Relaxed structures: La2CuO4

In La2CuO4, one La atom in 10 was replaced by Sc, Nd or Lu. All runs used one cell of 35 atoms, in which the atoms and the lattice relaxed.

Sc substituting for La in La2CuO4 (I4/mmm), 1 in 10, relaxed in r2SCAN:
{"group": "I4", "cell": {"a": 8.87, "c": 12.515}, "sites": [["Cu", "2a", 0, 0, 0.8], ["Cu", "8c", 0.0985, 0.2972, 0.2979], ["La", "2a", 0, 0, 0.4431], ["La", "8c", 0.1004, 0.299, 0.9491], ["La", "8c", 0.1021, 0.3007, 0.6534], ["O", "4b", 0, 0.5, 0.0494], ["O", "4b", 0, 0.5, 0.2999], ["O", "8c", 0.0935, 0.8108, 0.057], ["O", "8c", 0.1002, 0.8003, 0.2998], ["O", "8c", 0.1004, 0.799, 0.801], ["O", "8c", 0.1027, 0.7998, 0.5498], ["Sc", "2a", 0, 0, 0.1268]]}

Sc substituting for La in La2CuO4 (I4/mmm), 1 in 10, relaxed in PBEsol:
{"group": "I4", "cell": {"a": 8.802, "c": 12.407}, "sites": [["Cu", "2a", 0, 0, 0.7999], ["Cu", "8c", 0.0985, 0.2973, 0.2977], ["La", "2a", 0, 0, 0.4432], ["La", "8c", 0.1003, 0.299, 0.9489], ["La", "8c", 0.1019, 0.3006, 0.6535], ["O", "4b", 0, 0.5, 0.0495], ["O", "4b", 0, 0.5, 0.3], ["O", "8c", 0.0939, 0.8104, 0.0567], ["O", "8c", 0.1002, 0.799, 0.8009], ["O", "8c", 0.1004, 0.7998, 0.3], ["O", "8c", 0.1024, 0.7998, 0.5499], ["Sc", "2a", 0, 0, 0.127]]}

Sc substituting for La in La2CuO4 (I4/mmm), 1 in 10, relaxed in HSE06:
{"group": "I4", "cell": {"a": 8.872, "c": 12.469}, "sites": [["Cu", "2a", 0, 0, 0.8002], ["Cu", "8c", 0.0986, 0.2973, 0.2983], ["La", "2a", 0, 0, 0.4434], ["La", "8c", 0.1007, 0.2994, 0.9492], ["La", "8c", 0.1021, 0.3006, 0.653], ["O", "4b", 0, 0.5, 0.0495], ["O", "4b", 0, 0.5, 0.2998], ["O", "8c", 0.0937, 0.8107, 0.0562], ["O", "8c", 0.1002, 0.7996, 0.3007], ["O", "8c", 0.1009, 0.7983, 0.8008], ["O", "8c", 0.1026, 0.7998, 0.55], ["Sc", "2a", 0, 0, 0.1243]]}

Lu substituting for La in La2CuO4 (I4/mmm), 1 in 10, relaxed in r2SCAN:
{"group": "I4", "cell": {"a": 8.884, "c": 12.512}, "sites": [["Cu", "2a", 0, 0, 0.8003], ["Cu", "8c", 0.0989, 0.298, 0.2977], ["La", "2a", 0, 0, 0.4444], ["La", "8c", 0.0992, 0.2978, 0.95], ["La", "8c", 0.1016, 0.3005, 0.6527], ["Lu", "2a", 0, 0, 0.144], ["O", "4b", 0, 0.5, 0.0496], ["O", "4b", 0, 0.5, 0.3001], ["O", "8c", 0.0955, 0.8069, 0.0566], ["O", "8c", 0.0979, 0.8046, 0.2957], ["O", "8c", 0.1017, 0.7997, 0.8013], ["O", "8c", 0.102, 0.7998, 0.549]]}

Lu substituting for La in La2CuO4 (I4/mmm), 1 in 10, relaxed in PBEsol:
{"group": "I4", "cell": {"a": 8.816, "c": 12.405}, "sites": [["Cu", "2a", 0, 0, 0.8002], ["Cu", "8c", 0.099, 0.2984, 0.2978], ["La", "2a", 0, 0, 0.4444], ["La", "8c", 0.0993, 0.2979, 0.9498], ["La", "8c", 0.1015, 0.3004, 0.6528], ["Lu", "2a", 0, 0, 0.1441], ["O", "4b", 0, 0.5, 0.0497], ["O", "4b", 0, 0.5, 0.3002], ["O", "8c", 0.0958, 0.8064, 0.0562], ["O", "8c", 0.0978, 0.8047, 0.2958], ["O", "8c", 0.1017, 0.7999, 0.8014], ["O", "8c", 0.1017, 0.7998, 0.5491]]}

Lu substituting for La in La2CuO4 (I4/mmm), 1 in 10, relaxed in HSE06:
{"group": "I4", "cell": {"a": 8.887, "c": 12.466}, "sites": [["Cu", "2a", 0, 0, 0.8005], ["Cu", "8c", 0.0989, 0.298, 0.2979], ["La", "2a", 0, 0, 0.4451], ["La", "8c", 0.0993, 0.2981, 0.9503], ["La", "8c", 0.1015, 0.3004, 0.6523], ["Lu", "2a", 0, 0, 0.1434], ["O", "4b", 0, 0.5, 0.0497], ["O", "4b", 0, 0.5, 0.3], ["O", "8c", 0.0958, 0.8064, 0.0559], ["O", "8c", 0.0979, 0.804, 0.2962], ["O", "8c", 0.1018, 0.7998, 0.5491], ["O", "8c", 0.102, 0.7992, 0.8013]]}
